Relaxed structures: CsAgCl3

In CsAgCl3, one Cs atom in 6 was replaced by K, Rb or Ba. All runs used one cell of 30 atoms, in which the atoms and the lattice relaxed.

CsAgCl3 (I4/mmm), relaxed in r2SCAN (our DFT code):
{"group": "I4/mmm", "cell": {"a": 7.25, "c": 10.555}, "sites": [["Ag", "2a", 0, 0, 0], ["Ag", "2b", 0, 0, 0.5], ["Cl", "4e", 0, 0, 0.2307], ["Cl", "8h", 0.2402, 0.2402, 0.5], ["Cs", "4d", 0, 0.5, 0.25]]}

CsAgCl3 (I4/mmm), relaxed in PBEsol (our DFT code):
{"group": "I4/mmm", "cell": {"a": 7.154, "c": 10.355}, "sites": [["Ag", "2a", 0, 0, 0], ["Ag", "2b", 0, 0, 0.5], ["Cl", "4e", 0, 0, 0.2332], ["Cl", "8h", 0.2416, 0.2416, 0.5], ["Cs", "4d", 0, 0.5, 0.25]]}

CsAgCl3 (I4/mmm), relaxed in vdW-DF2 (VASP):
{"group": "I4/mmm", "cell": {"a": 7.48, "c": 10.808}, "sites": [["Ag", "2a", 0, 0, 0], ["Ag", "2b", 0, 0, 0.5], ["Cl", "4e", 0, 0, 0.2327], ["Cl", "8h", 0.241, 0.241, 0.5], ["Cs", "4d", 0, 0.5, 0.25]]}

CsAgCl3 (I4/mmm), relaxed in HSE06 (our DFT code):
{"group": "I4/mmm", "cell": {"a": 7.363, "c": 11.185}, "sites": [["Ag", "2a", 0, 0, 0], ["Ag", "2b", 0, 0, 0.5], ["Cl", "4e", 0, 0, 0.2144], ["Cl", "8h", 0.2253, 0.2253, 0.5], ["Cs", "4d", 0, 0.5, 0.25]]}

CsAgCl3 (I4/mmm), relaxed in rev-vdW-DF2 (CP2K):
{"group": "I4/mmm", "cell": {"a": 7.278, "c": 10.396}, "sites": [["Ag", "2a", 0, 0, 0], ["Ag", "2b", 0, 0, 0.5], ["Cl", "4e", 0, 0, 0.2391], ["Cl", "8h", 0.2445, 0.2445, 0.5], ["Cs", "4d", 0, 0.5, 0.25]]}

K substituting for Cs in CsAgCl3 (I4/mmm), 1 in 6, relaxed in r2SCAN (our DFT code) (doubtful: the cell, or its vacuum, may be too small for this result):
{"group": "I-4m2", "cell": {"a": 7.232, "c": 31.465}, "sites": [["Ag", "2a", 0, 0, 0], ["Ag", "2b", 0, 0, 0.5], ["Ag", "4e", 0, 0, 0.1674], ["Ag", "4e", 0, 0, 0.3324], ["Cl", "4e", 0, 0, 0.09], ["Cl", "4e", 0, 0, 0.2445], ["Cl", "4e", 0, 0, 0.422], ["Cl", "8g", 0.2407, 0.2407, 0], ["Cl", "16j", 0.2381, 0.2442, 0.6686], ["Cs", "2c", 0, 0.5, 0.25], ["Cs", "4f", 0, 0.5, 0.0841], ["Cs", "4f", 0, 0.5, 0.5836], ["K", "2d", 0, 0.5, 0.75]]}

K substituting for Cs in CsAgCl3 (I4/mmm), 1 in 6, relaxed in PBEsol (our DFT code) (doubtful: the cell, or its vacuum, may be too small for this result):
{"group": "I-4m2", "cell": {"a": 7.138, "c": 30.911}, "sites": [["Ag", "2a", 0, 0, 0], ["Ag", "2b", 0, 0, 0.5], ["Ag", "4e", 0, 0, 0.1672], ["Ag", "4e", 0, 0, 0.3327], ["Cl", "4e", 0, 0, 0.089], ["Cl", "4e", 0, 0, 0.2451], ["Cl", "4e", 0, 0, 0.4214], ["Cl", "8g", 0.2422, 0.2422, 0], ["Cl", "16j", 0.2395, 0.2455, 0.6683], ["Cs", "2c", 0, 0.5, 0.25], ["Cs", "4f", 0, 0.5, 0.0841], ["Cs", "4f", 0, 0.5, 0.5836], ["K", "2d", 0, 0.5, 0.75]]}

K substituting for Cs in CsAgCl3 (I4/mmm), 1 in 6, relaxed in vdW-DF2 (VASP) (doubtful: the cell, or its vacuum, may be too small for this result):
{"group": "I-4m2", "cell": {"a": 7.461, "c": 32.229}, "sites": [["Ag", "2a", 0, 0, 0], ["Ag", "2b", 0, 0, 0.5], ["Ag", "4e", 0, 0, 0.1673], ["Ag", "4e", 0, 0, 0.3325], ["Cl", "4e", 0, 0, 0.0894], ["Cl", "4e", 0, 0, 0.2451], ["Cl", "4e", 0, 0, 0.4213], ["Cl", "8g", 0.2415, 0.2415, 0], ["Cl", "16j", 0.2384, 0.2457, 0.6688], ["Cs", "2c", 0, 0.5, 0.25], ["Cs", "4f", 0, 0.5, 0.0843], ["Cs", "4f", 0, 0.5, 0.5838], ["K", "2d", 0, 0.5, 0.75]]}

K substituting for Cs in CsAgCl3 (I4/mmm), 1 in 6, relaxed in HSE06 (our DFT code) (doubtful: the cell, or its vacuum, may be too small for this result):
{"group": "I-4m2", "cell": {"a": 7.326, "c": 33.421}, "sites": [["Ag", "2a", 0, 0, 0], ["Ag", "2b", 0, 0, 0.5], ["Ag", "4e", 0, 0, 0.1671], ["Ag", "4e", 0, 0, 0.3317], ["Cl", "4e", 0, 0, 0.0952], ["Cl", "4e", 0, 0, 0.2389], ["Cl", "4e", 0, 0, 0.428], ["Cl", "8g", 0.2263, 0.2263, 0], ["Cl", "16j", 0.2251, 0.2281, 0.6684], ["Cs", "2c", 0, 0.5, 0.25], ["Cs", "4f", 0, 0.5, 0.0839], ["Cs", "4f", 0, 0.5, 0.5838], ["K", "2d", 0, 0.5, 0.75]]}

Rb substituting for Cs in CsAgCl3 (I4/mmm), 1 in 6, relaxed in r2SCAN (our DFT code) (doubtful: the cell, or its vacuum, may be too small for this result):
{"group": "I-4m2", "cell": {"a": 7.238, "c": 31.533}, "sites": [["Ag", "2c", 0, 0.5, 0.25], ["Ag", "2d", 0, 0.5, 0.75], ["Ag", "4f", 0, 0.5, 0.0826], ["Ag", "4f", 0, 0.5, 0.5829], ["Cl", "4f", 0, 0.5, 0.1724], ["Cl", "4f", 0, 0.5, 0.5058], ["Cl", "4f", 0, 0.5, 0.6601], ["Cl", "8h", 0.2406, 0.2594, 0.75], ["Cl", "16j", 0.2389, 0.2573, 0.4179], ["Cs", "2a", 0, 0, 0], ["Cs", "4e", 0, 0, 0.1662], ["Cs", "4e", 0, 0, 0.3334], ["Rb", "2b", 0, 0, 0.5]]}

Rb substituting for Cs in CsAgCl3 (I4/mmm), 1 in 6, relaxed in PBEsol (our DFT code) (doubtful: the cell, or its vacuum, may be too small for this result):
{"group": "I-4m2", "cell": {"a": 7.142, "c": 30.979}, "sites": [["Ag", "2a", 0, 0, 0], ["Ag", "2b", 0, 0, 0.5], ["Ag", "4e", 0, 0, 0.167], ["Ag", "4e", 0, 0, 0.333], ["Cl", "4e", 0, 0, 0.089], ["Cl", "4e", 0, 0, 0.2448], ["Cl", "4e", 0, 0, 0.4217], ["Cl", "8g", 0.242, 0.242, 0], ["Cl", "16j", 0.2403, 0.2441, 0.6677], ["Cs", "2c", 0, 0.5, 0.25], ["Cs", "4f", 0, 0.5, 0.0838], ["Cs", "4f", 0, 0.5, 0.5835], ["Rb", "2d", 0, 0.5, 0.75]]}

Rb substituting for Cs in CsAgCl3 (I4/mmm), 1 in 6, relaxed in vdW-DF2 (VASP) (doubtful: the cell, or its vacuum, may be too small for this result):
{"group": "I-4m2", "cell": {"a": 7.467, "c": 32.3}, "sites": [["Ag", "2c", 0, 0.5, 0.25], ["Ag", "2d", 0, 0.5, 0.75], ["Ag", "4f", 0, 0.5, 0.0828], ["Ag", "4f", 0, 0.5, 0.5829], ["Cl", "4f", 0, 0.5, 0.1717], ["Cl", "4f", 0, 0.5, 0.5052], ["Cl", "4f", 0, 0.5, 0.6607], ["Cl", "8h", 0.2413, 0.2587, 0.75], ["Cl", "16j", 0.2393, 0.256, 0.418], ["Cs", "2a", 0, 0, 0], ["Cs", "4e", 0, 0, 0.166], ["Cs", "4e", 0, 0, 0.3336], ["Rb", "2b", 0, 0, 0.5]]}

Rb substituting for Cs in CsAgCl3 (I4/mmm), 1 in 6, relaxed in HSE06 (our DFT code) (doubtful: the cell, or its vacuum, may be too small for this result):
{"group": "I-4m2", "cell": {"a": 7.337, "c": 33.488}, "sites": [["Ag", "2a", 0, 0, 0], ["Ag", "2b", 0, 0, 0.5], ["Ag", "4e", 0, 0, 0.1669], ["Ag", "4e", 0, 0, 0.3323], ["Cl", "4e", 0, 0, 0.0952], ["Cl", "4e", 0, 0, 0.2386], ["Cl", "4e", 0, 0, 0.4282], ["Cl", "8g", 0.226, 0.226, 0], ["Cl", "16j", 0.2253, 0.2272, 0.6678], ["Cs", "2c", 0, 0.5, 0.25], ["Cs", "4f", 0, 0.5, 0.0837], ["Cs", "4f", 0, 0.5, 0.5836], ["Rb", "2d", 0, 0.5, 0.75]]}

Ba substituting for Cs in CsAgCl3 (I4/mmm), 1 in 6, relaxed in r2SCAN (our DFT code) (doubtful: the cell, or its vacuum, may be too small for this result):
{"group": "I-4m2", "cell": {"a": 7.277, "c": 30.9}, "sites": [["Ag", "2a", 0, 0, 0], ["Ag", "2b", 0, 0, 0.5], ["Ag", "4e", 0, 0, 0.1673], ["Ag", "4e", 0, 0, 0.3327], ["Ba", "2d", 0, 0.5, 0.75], ["Cl", "4e", 0, 0, 0.0852], ["Cl", "4e", 0, 0, 0.2497], ["Cl", "4e", 0, 0, 0.4155], ["Cl", "8g", 0.2493, 0.2493, 0], ["Cl", "16j", 0.2388, 0.2605, 0.6723], ["Cs", "2c", 0, 0.5, 0.25], ["Cs", "4f", 0, 0.5, 0.0838], ["Cs", "4f", 0, 0.5, 0.5823]]}

Ba substituting for Cs in CsAgCl3 (I4/mmm), 1 in 6, relaxed in PBEsol (our DFT code) (doubtful: the cell, or its vacuum, may be too small for this result):
{"group": "I-4m2", "cell": {"a": 7.174, "c": 30.483}, "sites": [["Ag", "2c", 0, 0.5, 0.25], ["Ag", "2d", 0, 0.5, 0.75], ["Ag", "4f", 0, 0.5, 0.0827], ["Ag", "4f", 0, 0.5, 0.5827], ["Ba", "2b", 0, 0, 0.5], ["Cl", "4f", 0, 0.5, 0.1652], ["Cl", "4f", 0, 0.5, 0.5], ["Cl", "4f", 0, 0.5, 0.6652], ["Cl", "8h", 0.25, 0.25, 0.75], ["Cl", "16j", 0.2382, 0.2382, 0.4225], ["Cs", "2a", 0, 0, 0], ["Cs", "4e", 0, 0, 0.1669], ["Cs", "4e", 0, 0, 0.3322]]}

Ba substituting for Cs in CsAgCl3 (I4/mmm), 1 in 6, relaxed in vdW-DF2 (VASP) (doubtful: the cell, or its vacuum, may be too small for this result):
{"group": "I-4m2", "cell": {"a": 7.505, "c": 31.787}, "sites": [["Ag", "2c", 0, 0.5, 0.25], ["Ag", "2d", 0, 0.5, 0.75], ["Ag", "4f", 0, 0.5, 0.0828], ["Ag", "4f", 0, 0.5, 0.5828], ["Ba", "2b", 0, 0, 0.5], ["Cl", "4f", 0, 0.5, 0.1651], ["Cl", "4f", 0, 0.5, 0.5002], ["Cl", "4f", 0, 0.5, 0.6648], ["Cl", "8h", 0.2498, 0.2502, 0.75], ["Cl", "16j", 0.238, 0.2383, 0.423], ["Cs", "2a", 0, 0, 0], ["Cs", "4e", 0, 0, 0.1662], ["Cs", "4e", 0, 0, 0.3324]]}

Ba substituting for Cs in CsAgCl3 (I4/mmm), 1 in 6, relaxed in HSE06 (our DFT code) (doubtful: the cell, or its vacuum, may be too small for this result):
{"group": "I-4m2", "cell": {"a": 7.297, "c": 32.685}, "sites": [["Ag", "2a", 0, 0, 0], ["Ag", "2b", 0, 0, 0.5], ["Ag", "4e", 0, 0, 0.1676], ["Ag", "4e", 0, 0, 0.3301], ["Ba", "2d", 0, 0.5, 0.75], ["Cl", "4e", 0, 0, 0.0939], ["Cl", "4e", 0, 0, 0.2418], ["Cl", "4e", 0, 0, 0.4249], ["Cl", "8g", 0.2315, 0.2315, 0], ["Cl", "16j", 0.226, 0.2456, 0.6736], ["Cs", "2c", 0, 0.5, 0.25], ["Cs", "4f", 0, 0.5, 0.0824], ["Cs", "4f", 0, 0.5, 0.5827]]}

Ba substituting for Cs in CsAgCl3 (I4/mmm), 1 in 6, relaxed in rev-vdW-DF2 (CP2K) (doubtful: the cell, or its vacuum, may be too small for this result):
{"group": "I-4m2", "cell": {"a": 7.299, "c": 30.885}, "sites": [["Ag", "2a", 0, 0, 0], ["Ag", "2b", 0, 0, 0.5], ["Ag", "4e", 0, 0, 0.167], ["Ag", "4e", 0, 0, 0.3331], ["Ba", "2d", 0, 0.5, 0.75], ["Cl", "4e", 0, 0, 0.0845], ["Cl", "4e", 0, 0, 0.25], ["Cl", "4e", 0, 0, 0.4156], ["Cl", "8g", 0.25, 0.25, 0], ["Cl", "16j", 0.2391, 0.2609, 0.6722], ["Cs", "2c", 0, 0.5, 0.25], ["Cs", "4f", 0, 0.5, 0.0843], ["Cs", "4f", 0, 0.5, 0.5825]]}
